Sc2SnSe2S2 (Cm)

This crystal was derived from Y2SnTe4 (C2/m) by replacing Te by Se, then replacing Y by Sc, then replacing 50% of the Se by S in an ordered pattern.

We optimised the atoms and lattice with plane-wave r2SCAN, keeping the symmetry. For comparison we relaxed it with the hybrid HSE06, PBEsol and the machine-learned potential PET-OMat-S.

Computing times, on virtual CPUs of a shared AMD EPYC server
Method | k-points | One run
r2SCAN | 7×4×7 | 2 min on 1 CPU
PBEsol | 7×4×7 | 65 s on 1 CPU
r2SCAN+SOC | 7×4×7 | 2.6 min on 2 CPUs
HSE06 | 4×3×4 | 1.8 min on 1 CPU
HISS | 4×3×4 | 1.9 min on 1 CPU
PET-OMat-S | n/a | under 1 s on 1 CPU
One run is the wall time to compute the 7-atom cell from scratch, at fixed geometry with those k-points, plus any analysis of its bands, orbitals and charges, which differs between methods. Semilocal runs correct the energies, forces and stresses of HSE06 and HISS for a coarse k-mesh, and a single run's time leaves them out.

The formation energy's elemental references include the S8 molecule. The HSE06 k-mesh is coarse, which can put its gap about 0.05 eV off.

The crystal is monoclinic (Cm). Its primitive cell in extended XYZ format, in Å:
7
Lattice="0 3.8536 0 -2.8427 0 5.9314 7.5492 -1.9268 0.1936" pbc="T T T"
Sc 3.223 0 1.713
Sc 1.543 1.927 4.374
Sn -0.062 0 0.165
S 0.886 0 2.843
S 2.339 0 6.021
Se 4.072 1.927 3.313
Se -0.724 1.927 5.878

Sn has 3 S at 2.84 to 3.02 and 3 Se at 2.92 to 3.03 Å.

Property | r2SCAN | HSE06 | PBEsol | PET-OMat-S
Band gap (eV) | 0.50 | 0.86 | 0.15 | n/a
Formation energy (eV/atom) | −1.583 | −1.554 | −1.414 | −1.392
Volume per atom (Å³) | 24.95 | 25.01 | 24.07 | 25.26
Bulk modulus (GPa) | n/a | n/a | 51 | 47
Harmonic-mean electron mass (m_e) | 0.432 | 0.389 | n/a | n/a
Harmonic-mean hole mass (m_e) | 0.52 | 0.41 | n/a | n/a

In r2SCAN the gap is indirect; the valence edge is mainly S p and Se p; the conduction edge is mainly Sc d and Sn p. The hybrid HISS in a DFT program disagrees on the band gap, giving 1.12 eV.

At 0 K, r2SCAN finds no imaginary vibration at the zone centre.